Relaxed structures: ScCd3

In ScCd3, one Sc atom in 6 was replaced by Zr, Lu or Ta. All runs used one cell of 24 atoms, in which the atoms and the lattice relaxed.

ScCd3 (P63/mmc), relaxed in PBE (VASP):
{"group": "P6_3/mmc", "cell": {"a": 6.397, "c": 4.903}, "sites": [["Cd", "6h", 0.1669, 0.3337, 0.75], ["Sc", "2c", "1/3", "2/3", 0.25]]}

Zr substituting for Sc in ScCd3 (P63/mmc), 1 in 6, relaxed in PBE (VASP):
{"group": "R32", "cell": {"a": 11.06, "c": 14.72}, "sites": [["Cd", "9d", 0, 0.8346, 0], ["Cd", "9e", 0, 0.4998, 0.5], ["Cd", "18f", 0.0005, 0.8332, 0.6662], ["Cd", "18f", 0.0005, 0.4997, 0.8335], ["Sc", "6c", 0, 0, 0.1673], ["Sc", "9d", 0, 0.3335, 0], ["Zr", "3b", 0, 0, 0.5]]}

Lu substituting for Sc in ScCd3 (P63/mmc), 1 in 6, relaxed in PBE (VASP):
{"group": "R32", "cell": {"a": 11.121, "c": 14.744}, "sites": [["Cd", "9d", 0, 0.4991, 0], ["Cd", "9e", 0, 0.835, 0.5], ["Cd", "18f", 0.001, 0.8319, 0.1681], ["Cd", "18f", 0.0024, 0.5012, 0.3327], ["Lu", "3a", 0, 0, 0], ["Sc", "6c", 0, 0, 0.3325], ["Sc", "9e", 0, 0.3345, 0.5]]}

Ta substituting for Sc in ScCd3 (P63/mmc), 1 in 6, relaxed in PBE (VASP):
{"group": "R32", "cell": {"a": 10.992, "c": 14.699}, "sites": [["Cd", "9d", 0, 0.8326, 0], ["Cd", "9e", 0, 0.5006, 0.5], ["Cd", "18f", 0.0013, 0.8363, 0.3359], ["Cd", "18f", 0.0019, 0.4999, 0.1657], ["Sc", "6c", 0, 0, 0.1659], ["Sc", "9d", 0, 0.3317, 0], ["Ta", "3b", 0, 0, 0.5]]}
